Crystal record: Bi3CrNbO9 (P21)

The starting structure is that of Bi3TiNbO9 (P21), with Ti replaced by Cr.

VASP relaxed the atoms and the lattice in PBE+U, with PBE PAW potentials (O, Cr_pv, Nb_pv, Bi), a 520 eV cutoff, Gaussian smearing of 0.05 eV, U = 3.7 eV on Cr d and 4×4×2 k-points along the computed cell's own vectors. r2SCAN was run once at that geometry, with no U, from the same starting spins. Its potential for Cr has the 3p shell in the core. The spins are collinear and spin–orbit coupling is left out, so no moment has an orbital part. An atom's moment is the part within a sphere round it, so the atoms' moments needn't add up to the cell's. In a test, such moments on V to Ni lay typically 0.2 to 0.4 μB from measured ordered moments. In a test, a search of spin orders like the one below ended with antiparallel spins for three in four known antiferromagnets, and with parallel ones for seven in eight ferromagnets.

Computing times, on virtual CPUs of a shared Intel Xeon server
Method | k-points | Work | Runs | Total CPU time
PBE+U (VASP) | 4×4×2 | 1 cell of 28 atoms, relaxed | 5 | 5.2 h
r2SCAN (VASP) | 4×4×2 | 1 cell of 28 atoms, fixed geometry | 1 | 1.8 h
A total includes any relaxation, mostly from another method's geometry, and further runs for band edges, spin states, other properties or references, whose cells and meshes can differ.

The PBE+U formation energy is against the pure elements, each relaxed by the same method but with no U on Cr. It includes the fitted corrections of Wang et al. (2021) that the Materials Project uses: −0.687 eV for each O and −1.999 eV for each Cr. In a test on known compounds, such values lay typically 0.05 eV per atom from measured enthalpies, and over 0.18 in one case of ten. It doesn't show whether the crystal is stable against other compounds.

The crystal is monoclinic (P21). Its 28-atom cell in POSCAR format:
Bi3CrNbO9
1.0
5.4847 0 0.0315
0 5.5427 0
-2.6055 0 12.5582
O Cr Nb Bi
18 2 2 6
Direct
0.3144 0.0681 0.3024
0.0188 0.0536 0.6846
0.6856 0.5681 0.6976
0.9812 0.5536 0.3154
0.3283 0.088 0.005
0.6717 0.588 0.995
0.0334 0.2871 0.1232
0.9152 0.2893 0.8776
0.9666 0.7871 0.8768
0.0848 0.7893 0.1224
0.5425 0.3527 0.1771
0.3778 0.3608 0.8276
0.4575 0.8527 0.8229
0.6222 0.8608 0.1724
0.7385 0.2399 0.4972
0.2415 0.2387 0.5
0.2616 0.7399 0.5028
0.7585 0.7387 0.5
0.3295 0.0565 0.1639
0.6705 0.5565 0.8361
0.178 0.0552 0.8277
0.822 0.5552 0.1723
0.7636 0.0076 0.0022
0.2364 0.5076 0.9978
0.98 0.9711 0.3996
0.5729 0.958 0.6051
0.02 0.4711 0.6004
0.4271 0.458 0.3949

Spin moments in μB, in the same order of atoms:
PBE+U: −0.13 0.00 −0.13 0.00 −0.03 −0.03 −0.02 −0.01 −0.02 −0.01 0.00 −0.03 0.00 −0.03 0.00 0.00 0.00 0.00 2.18 2.18 0.02 0.02 0.01 0.01 0.00 0.01 0.00 0.01
r2SCAN: −0.13 0.00 −0.13 0.00 −0.03 −0.03 −0.02 0.01 −0.02 0.01 0.00 −0.02 0.00 −0.02 0.00 0.00 0.00 0.00 2.10 2.10 0.03 0.03 0.01 0.01 0.01 0.01 0.01 0.01

Net spin moment of the 28-atom cell: PBE+U gives 4.00 μB, r2SCAN gives 4.00 μB
Formation energy: PBE+U gives −2.099 eV/atom
Volume: PBE+U gives 13.65 Å³ per atom

In PBE+U the state given has parallel spins, and a gap at the computed k-points. Its spins started with sizes of 4 μB on Cr and 0.6 μB on Nb. The crystal was first relaxed from a start with parallel spins, and one other pattern of signs was then tried at that geometry. The first state is the one given. The other had antiparallel spins that cancel, and lay 1 meV per atom of Cr above it. So small a difference leaves the true order open. The relaxation kept the symmetry of the atoms and their starting spins. Any distortions of under 0.02 Å were then averaged out.